Relaxed structures: UCoAl

In UCoAl, one Al atom in 9 was replaced by Si, Ga or Hg. All runs used one cell of 27 atoms, in which the atoms and the lattice relaxed.

UCoAl (started in P-62m), spin-polarized, relaxed in r2SCAN (doubtful):
{"group": "P31m", "cell": {"a": 6.622, "c": 3.978}, "sites": [["Al", "3c", 0, 0.2324, 0], ["Co", "1a", 0, 0, 0.5], ["Co", "2b", "1/3", "2/3", 0.0001], ["U", "3c", 0, 0.5723, 0.5]]}

Si substituting for Al in UCoAl (P-62m), 1 in 9, spin-polarized, relaxed in PBEsol:
27
Lattice="3.2143 -5.582 -3.9695 -6.4287 0 -3.9696 3.2143 5.582 -3.9695" pbc="T T T"
U -1.341 -2.381 -9.939
Co 0.029 0 -9.925
U 2.767 0 -9.919
U -1.341 2.381 -9.939
Al -2.433 -4.267 -7.954
Al -1.517 0 -7.969
Al -2.433 4.267 -7.954
Co 3.211 -1.855 -7.924
Al 0.753 -1.318 -7.922
Al 4.921 0 -7.913
Al 0.753 1.318 -7.922
Co 3.211 1.855 -7.924
U 1.833 -3.235 -5.961
U -3.658 0 -5.961
U 2.732 0 -5.952
U 1.833 3.235 -5.961
U -1.395 -2.354 -5.933
Co -0.104 0 -5.918
U -1.395 2.354 -5.933
Co 3.216 -1.867 -3.989
Co -3.162 -1.815 -3.964
Al 0.752 -1.318 -3.972
Si -1.522 0 -3.967
Al 0.752 1.318 -3.972
Co -3.162 1.815 -3.964
Co 3.216 1.867 -3.989
Co -0.089 0 -2.021

Si substituting for Al in UCoAl (P-62m), 1 in 9, spin-polarized, relaxed in r2SCAN (doubtful):
27
Lattice="3.3075 -5.7195 -3.9676 -6.6155 0 -3.9679 3.3075 5.7195 -3.9676" pbc="T T T"
U -1.403 -2.455 -9.927
Co 0.004 0 -9.92
U 2.862 0 -9.922
U -1.403 2.455 -9.927
Al -1.536 0 -7.956
Al -2.527 -4.395 -7.946
Co 3.3 -1.901 -7.927
Al 0.766 -1.326 -7.926
Al 5.081 0 -7.917
Al 0.766 1.326 -7.926
Co 3.3 1.901 -7.927
Al -2.527 4.395 -7.946
U 1.89 -3.285 -5.958
U -3.743 0 -5.952
U 1.89 3.285 -5.958
U -1.417 -2.445 -5.937
Co -0.097 0 -5.912
U 2.832 0 -5.948
U -1.417 2.445 -5.937
Co -3.264 -1.865 -3.968
Co 3.308 -1.909 -3.973
Al 0.764 -1.327 -3.968
Si -1.539 0 -3.967
Al 0.764 1.327 -3.968
Co -3.264 1.865 -3.968
Co 3.308 1.909 -3.973
Co -0.089 0 -2.024

Ga substituting for Al in UCoAl (P-62m), 1 in 9, spin-polarized, relaxed in PBEsol:
27
Lattice="3.2167 -5.5794 -3.9819 -6.4333 0 -3.9819 3.2167 5.5794 -3.9819" pbc="T T T"
U -1.365 -2.379 -9.952
Co 0.015 0 -9.955
U 2.758 0 -9.957
U -1.365 2.379 -9.952
Al -2.456 -4.264 -7.963
Co -0.015 -3.707 -7.969
Al 0.768 -1.317 -7.968
Al -1.512 0 -7.974
Al 0.768 1.317 -7.968
Co -0.015 3.707 -7.969
Al -2.456 4.264 -7.963
Al 4.916 0 -7.949
U 1.834 -3.217 -5.97
U -1.37 -2.363 -5.979
U -3.688 0 -5.977
Co 0.015 0 -5.981
U 2.731 0 -5.968
U -1.37 2.363 -5.979
U 1.834 3.217 -5.97
Co 0.004 -3.716 -3.974
Co 3.215 -1.858 -3.984
Al 0.749 -1.315 -3.979
Ga -1.531 0 -3.987
Al 0.749 1.315 -3.979
Co 3.215 1.858 -3.984
Co 0.004 3.716 -3.974
Co 0.001 0 -1.983

Ga substituting for Al in UCoAl (P-62m), 1 in 9, spin-polarized, relaxed in r2SCAN (doubtful):
27
Lattice="3.3088 -5.7319 -3.9771 -6.6174 0 -3.977 3.3088 5.7319 -3.9771" pbc="T T T"
U -1.42 -2.454 -9.939
Co 0.003 0 -9.942
U 2.845 0 -9.948
U -1.42 2.454 -9.939
Al -2.54 -4.401 -7.951
Co -0.018 -3.806 -7.958
Al 0.775 -1.332 -7.959
Al -1.533 0 -7.96
Al 0.775 1.332 -7.959
Co -0.018 3.806 -7.958
Al -2.54 4.401 -7.951
Co -3.307 -1.908 -7.947
Al 5.08 0 -7.946
Co -3.307 1.908 -7.947
U 1.891 -3.282 -5.965
U -1.413 -2.446 -5.97
U -3.778 0 -5.964
Co 0.019 0 -5.973
U 2.826 0 -5.962
U -1.413 2.446 -5.97
U 1.891 3.282 -5.965
Co 0.004 -3.817 -3.982
Al 0.762 -1.33 -3.975
Ga -1.551 0 -3.98
Al 0.762 1.33 -3.975
Co 0.004 3.817 -3.982
Co 0.008 0 -1.981

Hg substituting for Al in UCoAl (P-62m), 1 in 9, spin-polarized, relaxed in PBEsol:
27
Lattice="3.2367 -5.6072 -3.9992 -6.4727 0 -3.9986 3.2367 5.6072 -3.9992" pbc="T T T"
U -1.432 -2.366 -9.965
Co -0.04 0 -9.992
U 2.721 0 -9.987
U -1.432 2.366 -9.965
Al -2.513 -4.283 -7.972
Co -0.119 -3.635 -8.031
Al 0.783 -1.328 -8.04
Al -1.513 0 -7.954
Al 4.931 0 -8.018
Al 0.783 1.328 -8.04
Co -0.119 3.635 -8.031
Al -2.513 4.283 -7.972
Co -3.23 -1.863 -7.944
Co -3.23 1.863 -7.944
U 1.846 -3.187 -5.979
U -1.323 -2.417 -6.049
U -3.774 0 -6.016
Co 0.273 0 -6.049
U 2.758 0 -5.992
U -1.323 2.417 -6.049
U 1.846 3.187 -5.979
Co 0.011 -3.724 -4.026
Al 0.763 -1.331 -3.983
Hg -1.55 0 -4.027
Al 0.763 1.331 -3.983
Co 0.011 3.724 -4.026
Co 0.161 0 -1.948

Hg substituting for Al in UCoAl (P-62m), 1 in 9, spin-polarized, relaxed in r2SCAN (doubtful):
27
Lattice="3.3185 -5.7825 -3.9974 -6.6394 0 -3.9993 3.3185 5.7825 -3.9974" pbc="T T T"
U -1.448 -2.463 -9.973
Co 0.005 0 -9.989
U 2.796 0 -9.963
U -1.448 2.463 -9.973
Al -2.574 -4.441 -7.978
Co -0.113 -3.736 -7.998
Co -3.305 -1.933 -7.974
Al 0.779 -1.348 -8.018
Al -1.536 0 -7.982
Al 5.089 0 -7.998
Al 0.779 1.348 -8.018
Co -3.305 1.933 -7.974
Co -0.113 3.736 -7.998
Al -2.574 4.441 -7.978
Co 0.216 0 -6.054
U 1.888 -3.282 -5.975
U -1.423 -2.486 -6.039
U -3.858 0 -6.03
U 2.831 0 -5.995
U -1.423 2.486 -6.039
U 1.888 3.282 -5.975
Co 0.025 -3.84 -4.021
Al 0.771 -1.35 -3.995
Hg -1.584 0 -4.011
Al 0.771 1.35 -3.995
Co 0.025 3.84 -4.021
Co 0.167 0 -1.947
